Relaxed structures: LuAg4

One point defect at a time was put into LuAg4: Lu-on-Ag antisite; Lu vacancy. The perfect cell has 30 atoms. Its lattice was held, and the atoms relaxed.

LuAg4 (C2/m), relaxed in r2SCAN:
{"group": "C2/m", "cell": {"a": 9.468, "b": 4.151, "c": 6.695, "beta": 135.0}, "sites": [["Ag", "4i", 0.0973, 0.5, 0.794], ["Ag", "4i", 0.1964, 0, 0.5993], ["Lu", "2a", 0, 0, 0]]}

LuAg4 (C2/m), relaxed in PBEsol:
{"group": "C2/m", "cell": {"a": 9.364, "b": 4.114, "c": 6.621, "beta": 135.0}, "sites": [["Ag", "4i", 0.0974, 0.5, 0.7939], ["Ag", "4i", 0.1962, 0, 0.5989], ["Lu", "2a", 0, 0, 0]]}

A neutral Lu-on-Ag antisite in LuAg4 (C2/m), 30-atom cell, relaxed in r2SCAN:
30
Lattice="-3.3476 -3.3476 -6.226 3.3476 3.3476 -6.226 6.6952 -6.6952 0" pbc="T T T"
Ag 4.601 -6.067 -10.369
Lu 3.376 -3.372 -10.395
Ag 2.029 -0.701 -10.403
Lu 6.699 -6.57 -8.409
Ag 1.364 -2.675 -8.355
Ag 2.689 1.31 -8.372
Ag 2.718 -5.365 -8.28
Ag 5.341 -3.957 -8.317
Ag 3.998 -1.295 -8.312
Ag 4.017 -8.007 -8.214
Ag 2.049 -7.391 -6.226
Ag 4.705 -6.037 -6.226
Ag 0.754 -4.769 -6.226
Ag 7.264 -4.677 -6.226
Lu 9.881 -3.44 -6.226
Lu 3.327 -3.279 -6.226
Lu -0.513 -2.192 -6.226
Ag 6.026 -2.023 -6.226
Ag 1.995 -0.58 -6.226
Ag 4.664 0.664 -6.226
Ag 4.017 -8.007 -4.238
Ag 2.718 -5.365 -4.172
Ag 5.341 -3.957 -4.135
Ag 1.364 -2.675 -4.097
Ag 3.998 -1.295 -4.14
Ag 2.689 1.31 -4.08
Lu 6.699 -6.57 -4.043
Ag 4.601 -6.067 -2.083
Lu 3.376 -3.372 -2.057
Ag 2.029 -0.701 -2.049

A neutral Lu-on-Ag antisite in LuAg4 (C2/m), 30-atom cell, relaxed in PBEsol:
30
Lattice="-3.3106 -3.3106 -6.1713 3.3106 3.3106 -6.1713 6.6211 -6.6211 0" pbc="T T T"
Ag 4.555 -5.994 -10.282
Lu 3.334 -3.334 -10.301
Ag 2.011 -0.687 -10.307
Lu 6.623 -6.507 -8.331
Ag 1.345 -2.651 -8.277
Ag 2.658 1.297 -8.289
Ag 3.967 -7.915 -8.157
Ag 2.684 -5.309 -8.211
Ag 5.286 -3.918 -8.242
Ag 3.952 -1.281 -8.234
Ag 2.028 -7.306 -6.171
Ag 4.644 -5.972 -6.171
Ag 0.738 -4.71 -6.171
Ag 7.192 -4.63 -6.171
Lu 9.784 -3.392 -6.171
Lu 3.298 -3.255 -6.171
Lu -0.516 -2.153 -6.171
Ag 5.961 -2.001 -6.171
Ag 1.983 -0.585 -6.171
Ag 4.615 0.663 -6.171
Ag 3.967 -7.915 -4.185
Ag 2.684 -5.309 -4.132
Ag 5.286 -3.918 -4.101
Ag 1.345 -2.651 -4.065
Ag 3.952 -1.281 -4.109
Ag 2.658 1.297 -4.054
Lu 6.623 -6.507 -4.012
Ag 4.555 -5.994 -2.06
Lu 3.334 -3.334 -2.042
Ag 2.011 -0.687 -2.036

A neutral Lu vacancy in LuAg4 (C2/m), 30-atom cell, relaxed in r2SCAN:
{"group": "C2/m", "cell": {"a": 9.468, "b": 12.452, "c": 9.468, "beta": 90.0}, "sites": [["Ag", "4i", 0.097, 0, 0.2893], ["Ag", "4i", 0.1073, 0.5, 0.7977], ["Ag", "4i", 0.2, 0, 0.605], ["Ag", "4i", 0.2144, 0.5, 0.0973], ["Ag", "8j", 0.0991, 0.1654, 0.8054], ["Ag", "8j", 0.1055, 0.3337, 0.2976], ["Ag", "8j", 0.1957, 0.1657, 0.1002], ["Ag", "8j", 0.2012, 0.3332, 0.6052], ["Lu", "2d", 0, 0.5, 0.5], ["Lu", "4g", 0, 0.3398, 0], ["Lu", "4h", 0, 0.1665, 0.5]]}

A neutral Lu vacancy in LuAg4 (C2/m), 30-atom cell, relaxed in PBEsol:
{"group": "C2/m", "cell": {"a": 9.364, "b": 12.343, "c": 9.364, "beta": 90.0}, "sites": [["Ag", "4i", 0.0974, 0, 0.289], ["Ag", "4i", 0.1064, 0.5, 0.7979], ["Ag", "4i", 0.2004, 0, 0.6046], ["Ag", "4i", 0.2137, 0.5, 0.0979], ["Ag", "8j", 0.0998, 0.1655, 0.8047], ["Ag", "8j", 0.1055, 0.3337, 0.2975], ["Ag", "8j", 0.1962, 0.1654, 0.1004], ["Ag", "8j", 0.2014, 0.3332, 0.6054], ["Lu", "2d", 0, 0.5, 0.5], ["Lu", "4g", 0, 0.3387, 0], ["Lu", "4h", 0, 0.1662, 0.5]]}
